Relaxed structures: Sc2NbZn

Films of Sc2NbZn with (110) faces were cut to different thicknesses. Each has the bulk's composition, and bare surfaces. Indices refer to the conventional cell of the ordered crystal (P4/mmm). The in-plane lattice was held at the bulk's, and all atoms relaxed.

Sc2NbZn (P4/mmm), relaxed in N12 (VASP):
{"group": "P4/mmm", "cell": {"a": 3.079, "c": 8.047}, "sites": [["Nb", "1c", 0.5, 0.5, 0], ["Sc", "2g", 0, 0, 0.2632], ["Zn", "1d", 0.5, 0.5, 0.5]]}

The (110) surface of Sc2NbZn (P4/mmm), 4.3 Å film, relaxed in r2SCAN (our DFT code):
8
Lattice="7.9979 0 0 0 4.419 0 0 0 15.174" pbc="T T F"
Sc 2.045 2.21 6.377
Sc 5.953 2.21 6.377
Nb 0 0 6.81
Zn 3.999 0 6.81
Nb 0 2.21 8.364
Zn 3.999 2.21 8.364
Sc 2.045 0 8.797
Sc 5.953 0 8.797

The (110) surface of Sc2NbZn (P4/mmm), 4.3 Å film, relaxed in PBEsol (our DFT code):
8
Lattice="7.9726 0 0 0 4.349 0 0 0 15.174" pbc="T T F"
Sc 2.03 2.175 6.382
Sc 5.943 2.175 6.382
Nb 0 0 6.816
Zn 3.986 0 6.826
Zn 3.986 2.175 8.348
Nb 0 2.175 8.358
Sc 2.03 0 8.792
Sc 5.943 0 8.792

The (110) surface of Sc2NbZn (P4/mmm), 4.3 Å film, relaxed in N12 (VASP):
8
Lattice="8.0484 0 0 0 4.3535 0 0 0 15.174" pbc="T T F"
Sc 2.028 2.177 6.377
Sc 6.02 2.177 6.377
Nb 0 0 6.813
Zn 4.024 0 6.825
Zn 4.024 2.177 8.349
Nb 0 2.177 8.361
Sc 2.028 0 8.797
Sc 6.02 0 8.797

The (110) surface of Sc2NbZn (P4/mmm), 4.3 Å film, relaxed in r2SCAN+SOC (our DFT code):
8
Lattice="7.9974 0 0 0 4.4191 0 0 0 15.174" pbc="T T F"
Sc 2.045 2.21 6.376
Sc 5.953 2.21 6.376
Nb 0 0 6.809
Zn 3.999 0 6.811
Nb 0 2.21 8.365
Zn 3.999 2.21 8.363
Sc 2.045 0 8.798
Sc 5.953 0 8.798

The (110) surface of Sc2NbZn (P4/mmm), 6.5 Å film, relaxed in r2SCAN (our DFT code):
12
Lattice="7.9979 0 0 0 4.419 0 0 0 17.348" pbc="T T F"
Zn 3.999 0 6.396
Sc 2.184 2.21 6.428
Sc 5.813 2.21 6.428
Nb 0 0 7.166
Sc 2.347 0 8.674
Sc 5.651 0 8.674
Nb 0 2.21 8.674
Zn 3.999 2.21 8.674
Nb 0 0 10.182
Sc 2.184 2.21 10.92
Sc 5.813 2.21 10.92
Zn 3.999 0 10.952

The (110) surface of Sc2NbZn (P4/mmm), 6.5 Å film, relaxed in PBEsol (our DFT code):
12
Lattice="7.9726 0 0 0 4.349 0 0 0 17.348" pbc="T T F"
Zn 3.986 0 6.468
Sc 2.1 2.175 6.452
Sc 5.873 2.175 6.452
Nb 0 0 7.127
Sc 2.296 0 8.674
Sc 5.676 0 8.674
Nb 0 2.175 8.674
Zn 3.986 2.175 8.674
Nb 0 0 10.221
Zn 3.986 0 10.88
Sc 2.1 2.175 10.896
Sc 5.873 2.175 10.896

The (110) surface of Sc2NbZn (P4/mmm), 6.5 Å film, relaxed in N12 (VASP):
12
Lattice="8.0484 0 0 0 4.3535 0 0 0 17.348" pbc="T T F"
Sc 2.081 2.177 6.444
Sc 5.968 2.177 6.444
Zn 4.024 0 6.458
Nb 0 0 7.089
Sc 2.3 0 8.674
Sc 5.748 0 8.674
Nb 0 2.177 8.674
Zn 4.024 2.177 8.674
Nb 0 0 10.259
Zn 4.024 0 10.89
Sc 2.081 2.177 10.904
Sc 5.968 2.177 10.904

The (110) surface of Sc2NbZn (P4/mmm), 6.5 Å film, relaxed in r2SCAN+SOC (our DFT code):
12
Lattice="7.9974 0 0 0 4.4191 0 0 0 17.348" pbc="T T F"
Zn 3.999 0 6.396
Sc 2.183 2.21 6.428
Sc 5.814 2.21 6.428
Nb 0 0 7.165
Sc 2.346 0 8.674
Sc 5.651 0 8.674
Nb 0 2.21 8.674
Zn 3.999 2.21 8.674
Nb 0 0 10.183
Sc 2.183 2.21 10.92
Sc 5.814 2.21 10.92
Zn 3.999 0 10.952

The (110) surface of Sc2NbZn (P4/mmm), 8.7 Å film, relaxed in r2SCAN (our DFT code):
16
Lattice="7.9979 0 0 0 4.419 0 0 0 19.522" pbc="T T F"
Zn 3.999 0 6.45
Sc 1.888 2.21 6.355
Sc 6.11 2.21 6.355
Nb 0 0 7.129
Zn 3.999 2.21 8.228
Sc 2.328 0 8.657
Sc 5.67 0 8.657
Nb 0 2.21 8.808
Nb 0 0 10.714
Sc 2.328 2.21 10.865
Sc 5.67 2.21 10.865
Zn 3.999 0 11.294
Nb 0 2.21 12.393
Zn 3.999 2.21 13.072
Sc 1.888 0 13.167
Sc 6.11 0 13.167

The (110) surface of Sc2NbZn (P4/mmm), 8.7 Å film, relaxed in PBEsol (our DFT code):
16
Lattice="7.9726 0 0 0 4.349 0 0 0 19.522" pbc="T T F"
Sc 1.848 2.175 6.402
Sc 6.125 2.175 6.402
Zn 3.986 0 6.477
Nb 0 0 7.21
Zn 3.986 2.175 8.229
Sc 2.318 0 8.668
Sc 5.654 0 8.668
Nb 0 2.175 8.864
Nb 0 0 10.658
Sc 2.318 2.175 10.854
Sc 5.654 2.175 10.854
Zn 3.986 0 11.293
Nb 0 2.175 12.312
Zn 3.986 2.175 13.045
Sc 1.848 0 13.12
Sc 6.125 0 13.12

The (110) surface of Sc2NbZn (P4/mmm), 8.7 Å film, relaxed in N12 (VASP):
16
Lattice="8.0484 0 0 0 4.3535 0 0 0 19.522" pbc="T T F"
Sc 1.852 2.177 6.381
Sc 6.196 2.177 6.381
Zn 4.024 0 6.451
Nb 0 0 7.198
Zn 4.024 2.177 8.208
Sc 2.34 0 8.669
Sc 5.708 0 8.669
Nb 0 2.177 8.841
Nb 0 0 10.681
Sc 2.34 2.177 10.853
Sc 5.708 2.177 10.853
Zn 4.024 0 11.314
Nb 0 2.177 12.324
Sc 1.852 0 13.141
Sc 6.196 0 13.141
Zn 4.024 2.177 13.071

The (110) surface of Sc2NbZn (P4/mmm), 8.7 Å film, relaxed in r2SCAN+SOC (our DFT code):
16
Lattice="7.9974 0 0 0 4.4191 0 0 0 19.522" pbc="T T F"
Sc 1.889 2.21 6.355
Sc 6.108 2.21 6.355
Zn 3.999 0 6.45
Nb 0 0 7.127
Zn 3.999 2.21 8.229
Sc 2.328 0 8.658
Sc 5.67 0 8.658
Nb 0 2.21 8.808
Nb 0 0 10.714
Sc 2.328 2.21 10.864
Sc 5.67 2.21 10.864
Zn 3.999 0 11.293
Nb 0 2.21 12.395
Zn 3.999 2.21 13.072
Sc 1.889 0 13.167
Sc 6.108 0 13.167
